Relaxed structures: Ag3SbTe4

One point defect at a time was put into Ag3SbTe4: Ag-on-Te antisite (next to 4 Ag and 2 Sb); Te vacancy (next to 5 Ag and 1 Sb); Te interstitial. The perfect cell has 24 atoms. Its lattice was held, and the atoms relaxed.

A neutral Ag-on-Te antisite (next to 4 Ag and 2 Sb) in Ag3SbTe4 (C2/m), 24-atom cell, relaxed in r2SCAN:
24
Lattice="0 -8.4277 0 -5.8152 4.2138 -4.3427 6.023 4.2138 -8.6606" pbc="T T T"
Ag 3.185 -2.097 -10.755
Te 0.185 1.99 -10.846
Te 0.185 6.291 -10.818
Te 3.147 0.019 -9.051
Ag 0.139 -0.073 -8.669
Sb 0.139 4.178 -8.669
Te -2.87 0.019 -8.287
Te 3.157 4.233 -8.303
Ag -2.907 -2.097 -6.583
Te 0.092 -2.137 -6.52
Ag 3.031 -2.06 -6.528
Te 0.093 1.99 -6.492
Ag -2.845 2.131 -6.454
Ag 3.062 2.153 -6.467
Te -3.125 -4.081 -4.763
Te 2.936 0.02 -4.692
Sb 0.043 -4.308 -4.262
Ag 0.138 0.033 -4.268
Te -2.621 0.133 -3.914
Ag 0.035 -6.351 -2.167
Ag -2.901 -2.083 -2.223
Te 0.035 -2.054 -2.167
Sb 0.026 -4.308 -0.073
Ag -0.069 0.033 -0.066

A neutral Ag-on-Te antisite (next to 4 Ag and 2 Sb) in Ag3SbTe4 (C2/m), 24-atom cell, relaxed in PBEsol:
24
Lattice="0 -8.2407 0 -5.75 4.1203 -4.2698 5.9447 4.1203 -8.5006" pbc="T T T"
Te 0.139 1.913 -10.656
Te 0.128 6.197 -10.664
Ag 3.106 -2.042 -10.593
Te 3.024 0.019 -8.83
Ag 0.13 -0.094 -8.514
Sb 0.13 4.122 -8.514
Te -2.765 0.019 -8.197
Te 3.131 4.156 -8.244
Ag -2.846 -2.042 -6.434
Te 0.132 -2.044 -6.363
Ag 2.997 -2.013 -6.389
Te 0.12 1.913 -6.372
Ag -2.801 2.101 -6.376
Ag 3.012 2.107 -6.368
Te -3.008 -4.018 -4.6
Te 2.878 0.036 -4.513
Ag 0.084 0.031 -4.199
Sb 0.046 -4.263 -4.147
Te -2.677 0.103 -3.927
Ag -2.884 -2.019 -2.151
Ag 0.032 -6.256 -2.128
Te 0.032 -1.936 -2.128
Sb 0.019 -4.263 -0.11
Ag -0.019 0.031 -0.057

A neutral Te vacancy (next to 5 Ag and 1 Sb) in Ag3SbTe4 (C2/m), 24-atom cell, relaxed in r2SCAN:
23
Lattice="0 -8.4277 0 -5.8152 4.2138 -4.3427 6.023 4.2138 -8.6606" pbc="T T T"
Ag 3.026 2.554 -10.793
Ag 3.026 5.873 -10.793
Te 0.269 2.04 -10.734
Te 0.269 6.387 -10.734
Ag 0.221 0 -8.677
Sb 0.185 4.214 -8.615
Te -2.786 0 -8.352
Te 3.27 4.214 -8.352
Ag -2.779 -2.151 -6.55
Ag -2.779 2.151 -6.55
Te 0.295 -1.958 -6.522
Te 0.295 1.958 -6.522
Ag 3.127 -2.18 -6.32
Ag 3.127 2.18 -6.32
Te -2.958 -4.214 -4.703
Te -3.114 0 -4.528
Te 3.042 0 -4.443
Ag -5.742 -4.214 -4.341
Sb 0.067 -4.214 -4.317
Ag 0.07 0 -4.344
Te -0.257 -6.357 -2.229
Te -0.257 -2.071 -2.229
Sb -0.125 -4.214 -0.114

A neutral Te vacancy (next to 5 Ag and 1 Sb) in Ag3SbTe4 (C2/m), 24-atom cell, relaxed in PBEsol:
23
Lattice="0 -8.2407 0 -5.75 4.1203 -4.2698 5.9447 4.1203 -8.5006" pbc="T T T"
Te 0.208 1.945 -10.589
Te 0.208 6.296 -10.589
Sb 5.836 0 -8.574
Ag 0.259 0 -8.521
Sb 0.137 4.12 -8.486
Te 3.171 4.12 -8.416
Te -2.697 0 -8.198
Ag -2.759 -2.165 -6.37
Te 0.268 -1.909 -6.416
Te 0.268 1.909 -6.416
Ag -2.759 2.165 -6.37
Ag 3.056 -2.245 -6.199
Ag 3.056 2.245 -6.199
Te -3.001 0 -4.45
Te -2.931 -4.12 -4.317
Ag 0.023 0 -4.278
Te 2.934 0 -4.295
Ag -5.717 4.12 -4.291
Sb 0.134 -4.12 -4.236
Te -0.181 -6.275 -2.17
Te -0.181 -1.965 -2.17
Ag -2.95 -1.876 -2.2
Ag -2.95 1.876 -2.2
